Crystal record: MgHg3STe3 (Pm)

This crystal was derived from MgZn3STe3 (Pm; itself made from ZnTe by substitution) by replacing Zn by Hg.

The geometry is from PBEsol (VASP, 450 eV cutoff) under symmetry constraints. Values from the hybrid HSE06 (VASP) and the machine-learned potential MACE-MPA-0 follow a separate relaxation.

Computing times, on virtual CPUs of a shared Intel Xeon server
Method | k-points | One run
PBEsol (VASP) | 4×6×4 | not given
r2SCAN (GPAW) | 4×6×4 | 3.3 min on 8 CPUs
HSE06 (VASP) | 2×4×2 | not given
MACE-MPA-0 | n/a | under 1 s on 1 CPU
One run is the wall time to compute the 8-atom cell from scratch, at fixed geometry with those k-points, plus any analysis of its bands, orbitals and charges, which differs between methods. Semilocal runs correct the energies, forces and stresses of HSE06 (VASP) for a coarse k-mesh, and a single run's time leaves them out.

Spin-orbit coupling is left out of the properties listed below, though the crystal holds Hg and Te. The formation energy's elemental references include the S8 molecule. The HSE06 k-mesh is coarse, which can put its gap about 0.1 eV off.

data_MgHg3STe3
_symmetry_space_group_name_H-M 'Pm'
_symmetry_Int_Tables_number 6
_cell_length_a 7.705
_cell_length_b 4.495
_cell_length_c 7.737
_cell_angle_alpha 90
_cell_angle_beta 108.85
_cell_angle_gamma 90
loop_
_atom_site_label
_atom_site_fract_x
_atom_site_fract_y
_atom_site_fract_z
Mg1 0.7265 0.5 0.7058
S1 0.6258 0.5 0.369
Hg1 0.7453 0 0.2604
Hg2 0.2712 0.5 0.2606
Hg3 0.2563 0 0.7676
Te1 0.1301 0 0.3851
Te2 0.6351 0 0.8728
Te3 0.1096 0.5 0.8788

Mg has 1 S at 2.47 and 3 Te at 2.79 to 2.82 Å.

Property | PBEsol | HSE06 | MACE-MPA-0
Band gap (eV) | 0.00 | 0.34 | n/a
Formation energy (eV/atom) | −0.321 | −0.448 | −0.361
Volume per atom (Å³) | 31.70 | 32.29 | 33.90
Bulk modulus (GPa) | 42 | n/a | 36
Harmonic-mean electron mass (m_e) | n/a | 0.057 | n/a
Harmonic-mean hole mass (m_e) | n/a | 0.30 | n/a
Shear modulus (GPa) | 13 | n/a | 14
Debye temperature from elasticity (K) | 146 | n/a | 152

It has no band gap in PBEsol.

At 0 K, PBEsol finds no imaginary vibration at the zone centre.